Relaxed structures: In2Ga2AlSb5

In In2Ga2AlSb5, one In atom in 6 (site 2 of 2) was replaced by Sn or Hg. All runs used one cell of 30 atoms, in which the atoms and the lattice relaxed.

Sn substituting for In (site 2 of 2) in In2Ga2AlSb5 (Cm), 1 in 6, relaxed in PBE (VASP):
30
Lattice="-7.5258 -6.7834 -0.0093 -7.5258 6.7834 -0.0093 5.4614 0 -9.6405" pbc="T T T"
Sb 0.771 -2.261 -9.12
Sb -6.764 0 -9.133
Sb 0.771 2.261 -9.12
Ga -6.172 -2.251 -7.729
Ga 1.38 0 -7.738
Ga -6.172 2.251 -7.729
Sb -3.507 -2.289 -7.279
Sb -3.507 2.289 -7.279
Sb 4.023 0 -7.244
In -2.738 -4.533 -5.691
Sn -2.741 0 -5.715
In -2.738 4.533 -5.691
Sb -7.413 -2.263 -5.322
Sb 0.163 0 -5.311
Sb -7.413 2.263 -5.322
Al -6.827 -4.507 -3.9
Al -6.84 0 -3.921
Al -6.827 4.507 -3.9
Sb -4.202 -4.527 -3.228
Sb -4.217 0 -3.195
Sb -4.202 4.527 -3.228
Ga -3.452 -2.282 -1.888
Ga -10.992 0 -1.897
Ga -3.452 2.282 -1.888
Sb -8.285 -4.524 -1.627
Sb -8.292 0 -1.645
Sb -8.285 4.524 -1.627
In -7.492 -2.248 -0.102
In 0.016 0 -0.067
In -7.492 2.248 -0.102

Hg substituting for In (site 2 of 2) in In2Ga2AlSb5 (Cm), 1 in 6, relaxed in PBE (VASP):
30
Lattice="-7.4997 -6.745 -0.0198 -7.4997 6.745 -0.0198 5.4288 0 -9.5964" pbc="T T T"
Sb 0.729 -2.239 -9.082
Sb -6.75 0 -9.097
Sb 0.729 2.239 -9.082
Ga -6.125 -2.26 -7.712
Ga 1.357 0 -7.672
Ga -6.125 2.26 -7.712
Sb -3.506 -2.195 -7.215
Sb 4.001 0 -7.228
Sb -3.506 2.195 -7.215
In -2.744 -4.474 -5.713
In -2.744 4.474 -5.713
Hg -2.693 0 -5.639
Sb -7.401 -2.25 -5.319
Sb 0.091 0 -5.292
Sb -7.401 2.25 -5.319
Al -6.787 -4.504 -3.923
Al -6.798 0 -3.904
Al -6.787 4.504 -3.923
Sb -4.171 -4.487 -3.222
Sb -4.18 0 -3.245
Sb -4.171 4.487 -3.222
Ga -3.457 -2.227 -1.889
Ga -10.949 0 -1.907
Ga -3.457 2.227 -1.889
Sb -8.266 -4.501 -1.655
Sb -8.266 4.501 -1.655
Sb -8.267 0 -1.635
In -7.507 -2.257 -0.072
In 0.025 0 -0.081
In -7.507 2.257 -0.072
